Relaxed structures: Mo2AlC

Films of Mo2AlC with (11-20) faces were cut to different thicknesses. Each has the bulk's composition, and bare surfaces. Indices refer to the conventional cell of the ordered crystal (R3m). The in-plane lattice was held at the bulk's, and all atoms relaxed.

Mo2AlC (R3m), relaxed in r2SCAN+SOC:
{"group": "R3m", "cell": {"a": 3.0, "c": 20.325}, "sites": [["Al", "3a", 0, 0, 0.4395], ["C", "3a", 0, 0, 0.6072], ["Mo", "3a", 0, 0, 0.0002], ["Mo", "3a", 0, 0, 0.2143]]}

The (11-20) surface of Mo2AlC (R3m), 4.5 Å film, relaxed in r2SCAN:
12
Lattice="6.9915 0.0093 0 -1.294 5.0325 0 0 0 15.9938" pbc="T T F"
C 5.591 0.618 6.466
Mo -0.549 2.38 6.577
Al 0.953 4.753 6.641
Mo 3.448 3.75 6.834
Mo 4.26 1.128 7.997
Al 1.644 2.048 7.997
C 5.186 2.993 7.997
Mo 5.649 5.026 7.997
Mo 3.448 3.75 9.16
Mo -0.549 2.38 9.417
Al 0.953 4.753 9.353
C 5.591 0.618 9.528

The (11-20) surface of Mo2AlC (R3m), 4.5 Å film, relaxed in PBEsol:
12
Lattice="6.957 0.0083 0 -1.2882 5.0101 0 0 0 15.9938" pbc="T T F"
C 5.555 0.605 6.453
Mo -0.563 2.374 6.588
Al 0.952 4.722 6.631
Mo 3.458 3.731 6.816
Mo 4.245 1.11 7.997
Al 1.646 2.062 7.997
C 5.128 2.989 7.997
Mo 5.621 5.014 7.997
Mo 3.458 3.731 9.178
Mo -0.563 2.374 9.406
Al 0.952 4.722 9.363
C 5.555 0.605 9.541

The (11-20) surface of Mo2AlC (R3m), 4.5 Å film, relaxed in r2SCAN+SOC:
12
Lattice="6.9937 0.01 0 -1.2939 5.032 0 0 0 15.9938" pbc="T T F"
C 5.59 0.617 6.459
Mo -0.551 2.377 6.576
Al 0.954 4.75 6.641
Mo 3.453 3.753 6.83
Mo 4.262 1.128 7.997
Al 1.647 2.052 7.997
C 5.187 2.995 7.997
Mo 5.652 5.029 7.997
Mo 3.453 3.753 9.164
Mo -0.551 2.377 9.417
Al 0.954 4.75 9.353
C 5.59 0.617 9.535

The (11-20) surface of Mo2AlC (R3m), 6.0 Å film, relaxed in r2SCAN:
16
Lattice="6.9915 0.0093 0 -1.294 5.0325 0 0 0 17.4906" pbc="T T F"
C 5.615 0.611 6.343
Mo 3.579 3.827 6.578
Mo 6.356 2.425 6.66
Al 1.006 4.632 6.769
Al 1.708 2.139 7.891
C 4.901 3.079 7.936
Mo 6.959 0.018 7.969
Mo 4.241 1.048 7.97
Mo 6.312 2.534 9.521
Mo 3.594 3.564 9.52
C 5.548 0.562 9.555
Al 1.061 4.655 9.6
Al 1.653 2.115 10.722
Mo 5.709 4.941 10.831
Mo 4.226 1.311 10.913
C 4.968 3.127 11.148

The (11-20) surface of Mo2AlC (R3m), 6.0 Å film, relaxed in PBEsol:
16
Lattice="6.957 0.0083 0 -1.2882 5.0101 0 0 0 17.4906" pbc="T T F"
C 5.581 0.597 6.368
Mo 3.561 3.787 6.593
Mo 6.322 2.415 6.658
Al 1.001 4.627 6.74
Al 1.694 2.144 7.898
C 4.892 3.058 7.948
Mo 6.921 0.016 7.977
Mo 4.221 1.049 7.986
C 5.536 0.553 9.543
Mo 6.277 2.522 9.514
Mo 3.577 3.554 9.504
Al 1.05 4.649 9.593
Al 1.645 2.122 10.75
Mo 5.678 4.921 10.833
Mo 4.205 1.282 10.897
C 4.937 3.102 11.123

The (11-20) surface of Mo2AlC (R3m), 6.0 Å film, relaxed in r2SCAN+SOC:
16
Lattice="6.9937 0.01 0 -1.2939 5.032 0 0 0 17.4906" pbc="T T F"
C 5.62 0.613 6.339
Mo 3.574 3.834 6.577
Mo 6.363 2.424 6.666
Al 1.004 4.633 6.762
Al 1.71 2.138 7.898
C 4.899 3.08 7.933
Mo 6.961 0.016 7.969
Mo 4.246 1.044 7.968
Mo 6.314 2.532 9.521
Mo 3.599 3.56 9.523
C 5.546 0.564 9.557
Al 1.063 4.654 9.593
Al 1.651 2.117 10.728
Mo 5.717 4.94 10.825
Mo 4.221 1.318 10.913
C 4.973 3.129 11.152

The (11-20) surface of Mo2AlC (R3m), 7.5 Å film, relaxed in r2SCAN:
20
Lattice="6.9915 0.0093 0 -1.294 5.0325 0 0 0 18.9875" pbc="T T F"
C 5.618 0.584 6.34
Mo 6.37 2.403 6.649
Mo 3.555 3.8 6.637
Al 1 4.661 6.738
Al 1.702 2.135 7.928
Mo 6.933 0.025 7.986
Mo 4.262 1.064 7.99
C 4.949 3.064 7.959
C 5.59 0.56 9.494
Mo -0.604 2.548 9.494
Mo 3.526 3.577 9.494
Al 0.984 4.795 9.494
Mo 6.933 0.025 11.001
Mo 4.262 1.064 10.998
C 4.949 3.064 11.029
Al 1.702 2.135 11.059
Al 1 4.661 12.249
Mo 6.37 2.403 12.339
Mo 3.555 3.8 12.351
C 5.618 0.584 12.647

The (11-20) surface of Mo2AlC (R3m), 7.5 Å film, relaxed in PBEsol:
20
Lattice="6.957 0.0083 0 -1.2882 5.0101 0 0 0 18.9875" pbc="T T F"
C 5.588 0.578 6.362
Mo 3.54 3.769 6.645
Mo 6.335 2.399 6.657
Al 0.993 4.657 6.71
Al 1.691 2.138 7.936
Mo 6.898 0.019 7.995
Mo 4.243 1.06 7.995
C 4.926 3.048 7.97
C 5.56 0.55 9.494
Mo -0.616 2.522 9.494
Mo 3.524 3.567 9.494
Al 0.984 4.757 9.494
Mo 6.898 0.019 10.993
Mo 4.243 1.06 10.993
C 4.926 3.048 11.018
Al 1.691 2.138 11.051
Mo 6.335 2.399 12.331
Mo 3.54 3.769 12.342
Al 0.993 4.657 12.278
C 5.588 0.578 12.626

The (11-20) surface of Mo2AlC (R3m), 7.5 Å film, relaxed in r2SCAN+SOC:
20
Lattice="6.9937 0.01 0 -1.2939 5.032 0 0 0 18.9875" pbc="T T F"
C 5.62 0.584 6.339
Mo 3.559 3.8 6.637
Mo 6.37 2.405 6.65
Al 1.001 4.658 6.74
Al 1.703 2.133 7.926
Mo 6.935 0.027 7.986
Mo 4.264 1.064 7.988
C 4.95 3.066 7.961
C 5.59 0.561 9.494
Mo -0.603 2.548 9.494
Mo 3.525 3.576 9.494
Al 0.985 4.797 9.494
Mo 6.935 0.027 11.001
Mo 4.264 1.064 11
C 4.95 3.066 11.026
Al 1.703 2.133 11.061
Al 1.001 4.658 12.248
Mo 6.37 2.405 12.337
Mo 3.559 3.8 12.351
C 5.62 0.584 12.649

The (11-20) surface of Mo2AlC (R3m), 9.0 Å film, relaxed in r2SCAN:
24
Lattice="6.9915 0.0093 0 -1.294 5.0325 0 0 0 20.4844" pbc="T T F"
C 5.621 0.596 6.337
Mo -0.612 2.393 6.643
Mo 3.544 3.818 6.622
Al 1 4.656 6.733
Al 1.708 2.133 7.91
C 4.939 3.064 7.941
Mo 6.942 0.017 7.974
Mo 4.262 1.057 7.985
C 5.597 0.555 9.521
Mo -0.629 2.53 9.506
Mo 3.55 3.588 9.5
Al 0.996 4.758 9.528
Mo 0.018 0.014 10.978
Mo 4.197 1.072 10.985
Al 1.643 2.242 10.956
C 4.95 3.071 10.964
C 5.586 0.548 12.544
Mo 6.295 2.533 12.51
Mo 3.615 3.573 12.5
Al 1.061 4.649 12.574
Al 1.647 2.14 13.751
Mo -1.259 4.909 13.841
Mo 4.191 1.301 13.863
C 4.974 3.112 14.147

The (11-20) surface of Mo2AlC (R3m), 9.0 Å film, relaxed in PBEsol:
24
Lattice="6.957 0.0083 0 -1.2882 5.0101 0 0 0 20.4844" pbc="T T F"
C 5.589 0.589 6.362
Mo 3.533 3.784 6.634
Mo 6.341 2.4 6.654
Al 0.993 4.651 6.705
Al 1.697 2.138 7.916
Mo 6.905 0.015 7.989
Mo 4.245 1.053 7.997
C 4.917 3.048 7.96
C 5.569 0.546 9.519
Mo -0.633 2.511 9.506
Mo 3.539 3.572 9.5
Al 0.993 4.73 9.52
Mo 0.012 0.006 10.978
Mo 4.183 1.067 10.985
Al 1.637 2.225 10.964
C 4.925 3.052 10.966
C 5.561 0.543 12.524
Mo 6.261 2.52 12.496
Mo 3.6 3.559 12.487
Al 1.053 4.643 12.569
Al 1.637 2.146 13.779
Mo 5.697 4.905 13.83
Mo 4.177 1.279 13.85
C 4.945 3.094 14.123

The (11-20) surface of Mo2AlC (R3m), 9.0 Å film, relaxed in r2SCAN+SOC:
24
Lattice="6.9937 0.01 0 -1.2939 5.032 0 0 0 20.4844" pbc="T T F"
C 5.622 0.596 6.336
Mo -0.613 2.393 6.644
Mo 3.546 3.819 6.621
Al 1 4.655 6.734
Al 1.709 2.134 7.911
C 4.941 3.065 7.94
Mo 6.945 0.019 7.974
Mo 4.263 1.058 7.985
C 5.6 0.555 9.521
Mo -0.628 2.529 9.506
Mo 3.552 3.588 9.5
Al 0.997 4.758 9.529
Mo 0.018 0.013 10.979
Mo 4.199 1.072 10.984
Al 1.644 2.242 10.955
C 4.953 3.071 10.964
C 5.588 0.549 12.545
Mo 6.298 2.535 12.51
Mo 3.616 3.574 12.499
Al 1.062 4.65 12.574
Al 1.647 2.139 13.75
Mo -1.26 4.909 13.84
Mo 4.193 1.303 13.863
C 4.975 3.112 14.149
